Relaxed structures: MgS

Shear strain was applied to MgS between [001] and [110]. The strain is the decrease of the right angle between them, in hundredths of a radian. Only the atoms relaxed in the strained cells.

MgS (Fm-3m), relaxed in PBE (our DFT code):
{"group": "Fm-3m", "cell": {"a": 5.23}, "sites": [["Mg", "4a", 0, 0, 0], ["S", "4b", 0, 0, 0.5]]}

MgS (Fm-3m), relaxed in optB88-vdW (VASP):
{"group": "Fm-3m", "cell": {"a": 5.208}, "sites": [["Mg", "4a", 0, 0, 0], ["S", "4b", 0, 0, 0.5]]}

MgS (Fm-3m), +1.8% shear strain between [001] and [110], relaxed in PBE (our DFT code):
{"group": "C2/m", "cell": {"a": 6.351, "b": 3.698, "c": 3.698, "beta": 124.58}, "sites": [["Mg", "2a", 0, 0, 0], ["S", "2d", 0, 0.5, 0.5]]}

MgS (Fm-3m), +1.8% shear strain between [001] and [110], relaxed in optB88-vdW (VASP):
{"group": "C2/m", "cell": {"a": 6.324, "b": 3.682, "c": 3.683, "beta": 124.58}, "sites": [["Mg", "2a", 0, 0, 0], ["S", "2d", 0, 0.5, 0.5]]}

MgS (Fm-3m), +1.8% shear strain between [001] and [110], relaxed in r2SCAN (our DFT code):
{"group": "C2/m", "cell": {"a": 6.318, "b": 3.679, "c": 3.679, "beta": 124.58}, "sites": [["Mg", "2a", 0, 0, 0], ["S", "2d", 0, 0.5, 0.5]]}

MgS (Fm-3m), +3.6% shear strain between [001] and [110], relaxed in PBE (our DFT code):
{"group": "C2/m", "cell": {"a": 6.297, "b": 3.698, "c": 3.699, "beta": 123.88}, "sites": [["Mg", "2a", 0, 0, 0], ["S", "2d", 0, 0.5, 0.5]]}

MgS (Fm-3m), +3.6% shear strain between [001] and [110], relaxed in optB88-vdW (VASP):
{"group": "C2/m", "cell": {"a": 6.27, "b": 3.682, "c": 3.683, "beta": 123.88}, "sites": [["Mg", "2a", 0, 0, 0], ["S", "2d", 0, 0.5, 0.5]]}

MgS (Fm-3m), +3.6% shear strain between [001] and [110], relaxed in r2SCAN (our DFT code):
{"group": "C2/m", "cell": {"a": 6.264, "b": 3.679, "c": 3.68, "beta": 123.88}, "sites": [["Mg", "2a", 0, 0, 0], ["S", "2d", 0, 0.5, 0.5]]}

MgS (Fm-3m), +5.4% shear strain between [001] and [110], relaxed in PBE (our DFT code):
{"group": "C2/m", "cell": {"a": 6.242, "b": 3.698, "c": 3.699, "beta": 123.19}, "sites": [["Mg", "2a", 0, 0, 0], ["S", "2d", 0, 0.5, 0.5]]}

MgS (Fm-3m), +5.4% shear strain between [001] and [110], relaxed in optB88-vdW (VASP):
{"group": "C2/m", "cell": {"a": 6.216, "b": 3.682, "c": 3.684, "beta": 123.19}, "sites": [["Mg", "2a", 0, 0, 0], ["S", "2d", 0, 0.5, 0.5]]}

MgS (Fm-3m), +5.4% shear strain between [001] and [110], relaxed in r2SCAN (our DFT code):
{"group": "C2/m", "cell": {"a": 6.21, "b": 3.679, "c": 3.68, "beta": 123.19}, "sites": [["Mg", "2a", 0, 0, 0], ["S", "2d", 0, 0.5, 0.5]]}
